Relaxed structures: I2O5

In I2O5, every I atom was replaced by V or Sb. Each began in the structure of I2O5, and the atoms and the lattice relaxed within its symmetry.

V2O5 (P21/c), unstable to distortion according to a learned potential, relaxed in r2SCAN:
{"group": "P2_1/c", "cell": {"a": 9.595, "b": 4.878, "c": 8.945, "beta": 111.55}, "sites": [["O", "4e", 0.0132, 0.1867, 0.6971], ["O", "4e", 0.198, 0.6247, 0.6797], ["O", "4e", 0.2497, 0.0002, 0.5002], ["O", "4e", 0.3026, 0.1243, 0.8212], ["O", "4e", 0.4873, 0.6866, 0.8032], ["V", "4e", 0.1304, 0.0299, 0.297], ["V", "4e", 0.3696, 0.5304, 0.2035]]}

V2O5 (P21/c), unstable to distortion according to a learned potential, relaxed in PBEsol:
{"group": "P2_1/c", "cell": {"a": 9.521, "b": 4.843, "c": 9.094, "beta": 111.72}, "sites": [["O", "4e", 0.0083, 0.2048, 0.6951], ["O", "4e", 0.2044, 0.6388, 0.6857], ["O", "4e", 0.2493, 0.0006, 0.5006], ["O", "4e", 0.2966, 0.1387, 0.8162], ["O", "4e", 0.4924, 0.7055, 0.8053], ["V", "4e", 0.1333, 0.0222, 0.2983], ["V", "4e", 0.3666, 0.5219, 0.2027]]}

Sb2O5 (P21/c), relaxed in r2SCAN:
{"group": "P2_1/c", "cell": {"a": 9.793, "b": 4.848, "c": 7.208, "beta": 110.54}, "sites": [["O", "4e", 0.0416, 0.1019, 0.1992], ["O", "4e", 0.1715, 0.5486, 0.1087], ["O", "4e", 0.2499, 0.0003, 0.9998], ["O", "4e", 0.3285, 0.0484, 0.3914], ["O", "4e", 0.4584, 0.6018, 0.3009], ["Sb", "4e", 0.1431, 0.719, 0.831], ["Sb", "4e", 0.3569, 0.2191, 0.6691]]}
